Relaxed structures: Al4Se3S

In Al4Se3S, one Al atom in 16 (site 1 of 4) was replaced by Zn, Cd or Sn. All runs used one cell of 32 atoms, in which the atoms and the lattice relaxed.

Zn substituting for Al (site 1 of 4) in Al4Se3S (P3m1), 1 in 16, spin-polarized, relaxed in PBE+D3(BJ) (GPAW):
{"group": "P3m1", "cell": {"a": 7.416, "c": 15.805}, "sites": [["Al", "1a", 0, 0, 0.4257], ["Al", "1c", "2/3", "1/3", 0.0778], ["Al", "1c", "2/3", "1/3", 0.9156], ["Al", "3d", 0.0054, 0.5027, 0.5887], ["Al", "3d", 0.1666, 0.3331, 0.0778], ["Al", "3d", 0.1666, 0.3333, 0.9155], ["Al", "3d", 0.5002, 0.0004, 0.4267], ["S", "1c", "2/3", "1/3", 0.6468], ["S", "3d", 0.1682, 0.3364, 0.6475], ["Se", "1b", "1/3", "2/3", 0.1526], ["Se", "1b", "1/3", "2/3", 0.8412], ["Se", "1c", "2/3", "1/3", 0.351], ["Se", "3d", 0.1667, 0.3333, 0.3513], ["Se", "3d", 0.3333, 0.1666, 0.841], ["Se", "3d", 0.3333, 0.1666, 0.1528], ["Zn", "1a", 0, 0, 0.5853]]}

Cd substituting for Al (site 1 of 4) in Al4Se3S (P3m1), 1 in 16, spin-polarized, relaxed in PBE+D3(BJ) (GPAW):
{"group": "P3m1", "cell": {"a": 7.446, "c": 15.863}, "sites": [["Al", "1a", 0, 0, 0.4127], ["Al", "1c", "2/3", "1/3", 0.0779], ["Al", "1c", "2/3", "1/3", 0.9161], ["Al", "3d", 0.003, 0.5015, 0.4279], ["Al", "3d", 0.0108, 0.5054, 0.5903], ["Al", "3d", 0.1658, 0.3316, 0.0777], ["Al", "3d", 0.1658, 0.3317, 0.9162], ["Cd", "1a", 0, 0, 0.5772], ["S", "1c", "2/3", "1/3", 0.6435], ["S", "3d", 0.1736, 0.3471, 0.6527], ["Se", "1b", "1/3", "2/3", 0.1506], ["Se", "1b", "1/3", "2/3", 0.8442], ["Se", "1c", "2/3", "1/3", 0.3552], ["Se", "3d", 0.1702, 0.3403, 0.348], ["Se", "3d", 0.3336, 0.1668, 0.1525], ["Se", "3d", 0.3337, 0.1668, 0.8421]]}

Sn substituting for Al (site 1 of 4) in Al4Se3S (P3m1), 1 in 16, relaxed in PBE+D3(BJ) (GPAW):
{"group": "P3m1", "cell": {"a": 7.41, "c": 16.109}, "sites": [["Al", "1a", 0, 0, 0.4078], ["Al", "1c", "2/3", "1/3", 0.0774], ["Al", "1c", "2/3", "1/3", 0.9182], ["Al", "3d", 0.1662, 0.3324, 0.0773], ["Al", "3d", 0.1662, 0.3324, 0.9184], ["Al", "3d", 0.5002, 0.0004, 0.5868], ["Al", "3d", 0.5021, 0.0042, 0.4281], ["S", "1c", "2/3", "1/3", 0.6482], ["S", "3d", 0.1741, 0.3483, 0.652], ["Se", "1b", "1/3", "2/3", 0.1506], ["Se", "1b", "1/3", "2/3", 0.8452], ["Se", "1c", "2/3", "1/3", 0.352], ["Se", "3d", 0.1716, 0.3432, 0.3497], ["Se", "3d", 0.3334, 0.1667, 0.8444], ["Se", "3d", 0.3335, 0.1667, 0.1516], ["Sn", "1a", 0, 0, 0.5755]]}
